Relaxed structures: SrCuO2

In SrCuO2, one Sr atom in 8 was replaced by Rb, Ag or In. All runs used one cell of 32 atoms, in which the atoms and the lattice relaxed.

SrCuO2 (Cmcm), relaxed in HSE03:
{"group": "Cmcm", "cell": {"a": 3.607, "b": 16.083, "c": 3.955}, "sites": [["Cu", "4c", 0, 0.439, 0.75], ["O", "4c", 0, 0.3216, 0.75], ["O", "4c", 0, 0.4439, 0.25], ["Sr", "4c", 0, 0.1677, 0.75]]}

Rb substituting for Sr in SrCuO2 (Cmcm), 1 in 8, relaxed in r2SCAN:
32
Lattice="0 0 7.798 7.3238 -0.001 -3.899 1.8298 8.12 -3.899" pbc="T T T"
Sr 7.345 2.745 -4.874
O 7.338 5.238 -4.874
Cu 7.389 7.107 -4.874
O 5.605 2.888 -3.035
Cu 5.567 1.006 -2.931
Sr 5.487 5.378 -2.925
O 7.34 7.23 -2.923
O 3.649 7.256 -2.911
O 1.63 0.83 -0.975
O 5.693 0.835 -0.975
Rb 3.665 2.675 -0.975
Sr 7.294 2.751 -0.975
O 7.297 5.24 -0.975
O 3.665 5.34 -0.975
Cu 7.316 7.107 -0.975
Cu 3.666 7.167 -0.975
Cu 1.755 1.027 0.975
Cu 5.567 1.006 0.981
Sr 1.838 5.363 0.965
Sr 5.487 5.378 0.975
O 7.34 7.23 0.974
O 3.649 7.256 0.961
O 1.709 2.901 1.073
O 5.605 2.888 1.085
O 1.847 0.904 2.924
O 5.475 0.857 2.924
Sr 3.669 2.701 2.924
O 3.669 5.21 2.924
Cu 3.601 7.096 2.924
O 1.709 2.901 4.775
Cu 1.755 1.027 4.874
Sr 1.838 5.363 4.884

Rb substituting for Sr in SrCuO2 (Cmcm), 1 in 8, relaxed in PBEsol:
32
Lattice="0 0 7.7679 7.2838 -0.0008 -3.884 1.82 8.0638 -3.884" pbc="T T T"
Sr 7.303 2.727 -4.855
O 7.299 5.189 -4.855
Cu 7.352 7.05 -4.855
O 5.574 2.882 -3.025
Cu 5.541 1.008 -2.918
Sr 5.457 5.341 -2.913
O 3.628 7.203 -2.903
O 7.302 7.18 -2.911
O 1.62 0.821 -0.971
O 5.662 0.83 -0.971
Rb 3.644 2.655 -0.971
Sr 7.256 2.734 -0.971
O 7.256 5.193 -0.971
O 3.645 5.289 -0.971
Cu 3.643 7.112 -0.971
Cu 7.278 7.053 -0.971
Cu 1.742 1.026 0.97
Cu 5.541 1.008 0.976
Sr 1.828 5.325 0.96
Sr 5.457 5.341 0.971
O 3.628 7.203 0.961
O 7.302 7.18 0.969
O 1.7 2.893 1.071
O 5.574 2.882 1.083
O 1.834 0.903 2.913
O 5.449 0.855 2.913
Sr 3.649 2.684 2.913
O 3.65 5.159 2.913
Cu 3.578 7.035 2.913
O 1.7 2.893 4.755
Cu 1.742 1.026 4.856
Sr 1.828 5.325 4.866

Rb substituting for Sr in SrCuO2 (Cmcm), 1 in 8, relaxed in r2SCAN+D3(BJ)-ATM:
32
Lattice="0 0 7.7799 7.2678 0.0013 -3.8899 1.8183 8.1088 -3.8899" pbc="T T T"
Sr 7.294 2.746 -4.862
O 7.282 5.232 -4.862
Cu 7.333 7.099 -4.862
O 5.563 2.887 -3.027
Cu 5.526 1.007 -2.924
Sr 5.446 5.37 -2.918
O 3.621 7.244 -2.903
O 7.286 7.221 -2.916
O 1.62 0.83 -0.972
O 5.649 0.836 -0.972
Rb 3.638 2.677 -0.972
Sr 7.235 2.752 -0.972
O 7.243 5.234 -0.972
O 3.637 5.331 -0.972
Cu 7.262 7.1 -0.972
Cu 3.639 7.157 -0.972
Cu 1.743 1.024 0.973
Cu 5.526 1.007 0.979
Sr 1.826 5.354 0.963
Sr 5.446 5.37 0.974
O 3.621 7.244 0.958
O 7.286 7.221 0.971
O 1.701 2.898 1.072
O 5.563 2.887 1.082
O 1.832 0.904 2.917
O 5.435 0.86 2.917
Sr 3.641 2.701 2.917
O 3.641 5.203 2.917
Cu 3.575 7.087 2.917
O 1.701 2.898 4.763
Cu 1.743 1.024 4.862
Sr 1.826 5.354 4.872

Rb substituting for Sr in SrCuO2 (Cmcm), 1 in 8, relaxed in HSE06:
32
Lattice="0 0 7.8419 7.3415 -0.0019 -3.9209 1.8332 8.1032 -3.9209" pbc="T T T"
Sr 7.362 2.738 -4.901
O 7.358 5.237 -4.901
Cu 7.406 7.1 -4.901
O 5.62 2.876 -3.057
Cu 5.576 1 -2.949
Sr 5.499 5.36 -2.949
O 3.665 7.24 -2.864
O 7.356 7.211 -2.941
O 1.628 0.83 -0.98
O 5.708 0.84 -0.98
Rb 3.67 2.676 -0.98
Sr 7.317 2.748 -0.98
O 7.306 5.231 -0.98
O 3.674 5.346 -0.98
Cu 7.328 7.09 -0.98
Cu 3.679 7.164 -0.98
O 3.665 7.24 0.904
Cu 1.763 1.021 0.978
Cu 5.576 1 0.989
Sr 1.844 5.349 0.976
Sr 5.499 5.36 0.989
O 7.356 7.211 0.981
O 1.706 2.894 1.079
O 5.62 2.876 1.097
O 1.856 0.91 2.941
O 5.481 0.855 2.941
Sr 3.679 2.702 2.941
O 3.677 5.183 2.941
Cu 3.605 7.071 2.941
O 1.706 2.894 4.802
Cu 1.763 1.021 4.904
Sr 1.844 5.349 4.906

Ag substituting for Sr in SrCuO2 (Cmcm), 1 in 8, relaxed in r2SCAN:
32
Lattice="0 0 7.7636 7.1659 -0.0035 -3.8818 1.7876 8.0904 -3.8818" pbc="T T T"
Sr 7.231 2.702 -4.852
O 7.164 5.2 -4.852
Cu 7.143 7.079 -4.852
O 5.433 2.869 -2.977
Cu 5.324 1.003 -2.905
Sr 1.806 5.339 -2.885
Sr 5.352 5.316 -2.885
O 3.608 7.233 -2.907
O 7.136 7.202 -2.915
O 1.794 0.878 -0.97
O 5.369 0.86 -0.97
Ag 3.585 2.728 -0.97
Sr 7.096 2.701 -0.97
O 7.158 5.199 -0.97
O 3.578 5.259 -0.97
Cu 3.598 7.124 -0.97
Cu 7.151 7.075 -0.97
Sr 1.806 5.339 0.944
Sr 5.352 5.316 0.944
Cu 1.842 1.033 0.961
Cu 5.324 1.003 0.965
O 1.727 2.897 1.031
O 5.433 2.869 1.036
O 3.608 7.233 0.966
O 7.136 7.202 0.974
O 1.819 0.903 2.911
O 5.347 0.858 2.911
Sr 3.585 2.733 2.911
O 3.583 5.211 2.911
Cu 3.594 7.094 2.911
O 1.727 2.897 4.792
Cu 1.842 1.033 4.862

Ag substituting for Sr in SrCuO2 (Cmcm), 1 in 8, relaxed in PBEsol:
32
Lattice="0 0 7.7341 7.1186 -0.0036 -3.867 1.7757 8.0351 -3.867" pbc="T T T"
Sr 7.188 2.682 -4.834
O 7.118 5.151 -4.834
Cu 7.092 7.022 -4.834
O 5.398 2.861 -2.967
Cu 5.28 1.003 -2.894
Sr 1.794 5.303 -2.873
Sr 5.317 5.278 -2.873
O 3.588 7.182 -2.896
O 7.085 7.151 -2.904
O 1.794 0.873 -0.967
O 5.322 0.856 -0.967
Ag 3.561 2.722 -0.967
Sr 7.045 2.681 -0.967
O 3.554 5.205 -0.967
O 7.11 5.151 -0.967
Cu 7.104 7.019 -0.967
Cu 3.574 7.068 -0.967
Sr 1.794 5.303 0.94
Sr 5.317 5.278 0.939
Cu 1.84 1.033 0.958
Cu 5.28 1.003 0.961
O 1.714 2.889 1.029
O 5.398 2.861 1.034
O 3.588 7.182 0.963
O 7.085 7.151 0.97
O 1.806 0.901 2.9
O 5.314 0.854 2.9
Sr 3.562 2.718 2.9
O 3.558 5.163 2.9
Cu 3.574 7.038 2.9
Cu 1.84 1.033 4.843
O 1.714 2.889 4.771

Ag substituting for Sr in SrCuO2 (Cmcm), 1 in 8, relaxed in r2SCAN+D3(BJ)-ATM:
32
Lattice="0 0 7.7469 7.1105 -0.0038 -3.8734 1.7734 8.0778 -3.8734" pbc="T T T"
Sr 7.177 2.698 -4.842
O 7.107 5.19 -4.842
Cu 7.085 7.067 -4.842
O 5.388 2.865 -2.968
Cu 5.279 1 -2.899
Sr 1.792 5.33 -2.879
Sr 5.311 5.305 -2.879
O 3.581 7.221 -2.9
O 7.08 7.189 -2.909
O 1.786 0.877 -0.968
O 5.322 0.859 -0.968
Ag 3.558 2.734 -0.968
Sr 7.039 2.697 -0.968
O 3.55 5.249 -0.968
O 7.104 5.189 -0.968
Cu 3.57 7.113 -0.968
Cu 7.096 7.064 -0.968
Sr 1.792 5.33 0.943
Sr 5.311 5.305 0.942
Cu 1.832 1.03 0.959
Cu 5.279 1 0.962
O 1.717 2.893 1.027
O 5.388 2.865 1.031
O 3.581 7.221 0.964
O 7.08 7.189 0.972
O 1.805 0.903 2.905
O 5.306 0.858 2.905
Sr 3.557 2.732 2.905
O 3.555 5.203 2.905
Cu 3.568 7.084 2.905
O 1.717 2.893 4.783
Cu 1.832 1.03 4.851

Ag substituting for Sr in SrCuO2 (Cmcm), 1 in 8, relaxed in HSE06:
32
Lattice="0 0 7.7994 7.1967 -0.0025 -3.8997 1.7964 8.0778 -3.8997" pbc="T T T"
Sr 7.258 2.709 -4.875
O 7.204 5.204 -4.875
Cu 7.187 7.077 -4.875
O 5.467 2.863 -2.999
Cu 5.366 1 -2.921
Sr 1.816 5.322 -2.899
Sr 5.376 5.307 -2.9
O 3.618 7.216 -2.91
O 7.174 7.189 -2.933
O 1.776 0.879 -0.975
O 5.418 0.866 -0.975
Ag 3.598 2.725 -0.975
Sr 7.132 2.709 -0.975
O 7.181 5.197 -0.975
O 3.595 5.261 -0.975
Cu 3.614 7.118 -0.975
Cu 7.182 7.066 -0.975
Sr 1.816 5.322 0.949
Cu 1.831 1.025 0.966
Cu 5.366 1 0.971
O 1.724 2.887 1.041
O 5.467 2.863 1.049
Sr 5.376 5.307 0.95
O 3.618 7.216 0.96
O 7.174 7.189 0.984
O 1.828 0.905 2.925
O 5.37 0.86 2.925
Sr 3.602 2.726 2.925
O 3.6 5.203 2.925
Cu 3.6 7.085 2.925
O 1.724 2.887 4.808
Cu 1.831 1.025 4.883

In substituting for Sr in SrCuO2 (Cmcm), 1 in 8, relaxed in r2SCAN:
32
Lattice="0 0 7.9023 7.1365 0.1675 -3.9512 1.9693 8.0134 -3.9512" pbc="T T T"
Sr 7.245 2.805 -4.939
O 7.232 5.295 -4.939
Cu 7.085 7.219 -4.939
Cu 5.342 1.128 -2.98
O 5.573 2.987 -3.018
Sr 5.45 5.409 -2.961
O 7.167 7.278 -2.99
Sr 1.881 5.374 -2.946
O 3.65 7.164 -2.924
O 1.962 0.909 -0.988
O 5.019 1.208 -0.988
In 3.502 2.791 -0.988
Sr 7.065 2.788 -0.988
O 3.695 4.992 -0.988
O 7.258 5.225 -0.988
Cu 3.671 7.058 -0.988
Cu 7.244 7.13 -0.988
O 2.199 2.892 0.783
O 3.65 7.164 0.948
Cu 1.954 1.013 0.978
Cu 5.342 1.128 1.004
O 5.573 2.987 1.043
Sr 1.881 5.374 0.97
Sr 5.45 5.409 0.985
O 7.167 7.278 1.014
O 1.828 1.004 2.963
O 5.46 0.989 2.963
Sr 3.675 2.765 2.963
O 3.622 5.177 2.963
Cu 3.697 7.049 2.963
Cu 1.954 1.013 4.949
O 2.199 2.892 5.143

In substituting for Sr in SrCuO2 (Cmcm), 1 in 8, relaxed in PBEsol:
32
Lattice="0 0 7.8748 7.0983 0.1552 -3.9374 1.9461 7.9604 -3.9374" pbc="T T T"
Sr 7.2 2.779 -4.922
O 7.184 5.241 -4.922
Cu 7.037 7.152 -4.922
Cu 5.314 1.113 -2.967
O 5.536 2.966 -3.006
Sr 5.413 5.367 -2.951
O 7.123 7.214 -2.977
Sr 1.865 5.34 -2.937
O 3.627 7.114 -2.915
O 1.942 0.905 -0.984
O 5.006 1.181 -0.984
In 3.484 2.771 -0.984
Sr 7.02 2.76 -0.984
O 3.665 4.98 -0.984
O 7.211 5.171 -0.984
Cu 3.646 7.003 -0.984
Cu 7.196 7.065 -0.984
O 2.17 2.883 0.789
O 3.627 7.114 0.946
Cu 1.935 1.013 0.976
Cu 5.314 1.113 0.998
O 5.536 2.966 1.037
Sr 1.865 5.34 0.968
Sr 5.413 5.367 0.982
O 7.123 7.214 1.009
O 1.806 0.989 2.953
O 5.425 0.973 2.953
Sr 3.648 2.738 2.953
O 3.598 5.13 2.953
Cu 3.678 6.994 2.953
Cu 1.935 1.013 4.93
O 2.17 2.883 5.117

In substituting for Sr in SrCuO2 (Cmcm), 1 in 8, relaxed in r2SCAN+D3(BJ)-ATM:
32
Lattice="0 0 7.873 7.0711 0.1653 -3.9365 1.9488 8.0125 -3.9365" pbc="T T T"
Sr 7.178 2.805 -4.921
O 7.16 5.287 -4.921
Cu 7.019 7.212 -4.921
Cu 5.293 1.124 -2.966
O 5.501 2.986 -2.991
O 7.1 7.274 -2.975
Sr 1.862 5.369 -2.934
Sr 5.397 5.406 -2.949
O 3.613 7.164 -2.918
O 1.948 0.91 -0.984
O 4.986 1.196 -0.984
In 3.489 2.797 -0.984
Sr 7.014 2.789 -0.984
O 3.658 4.995 -0.984
O 7.193 5.223 -0.984
Cu 3.633 7.057 -0.984
Cu 7.177 7.129 -0.984
O 2.169 2.892 0.782
O 3.613 7.164 0.949
Cu 1.938 1.013 0.974
Cu 5.293 1.124 0.998
O 5.501 2.986 1.023
Sr 1.862 5.369 0.966
Sr 5.397 5.406 0.981
O 7.1 7.274 1.007
O 1.817 0.998 2.952
O 5.412 0.991 2.952
Sr 3.638 2.768 2.952
O 3.59 5.177 2.952
Cu 3.66 7.05 2.952
Cu 1.938 1.013 4.931
O 2.169 2.892 5.123
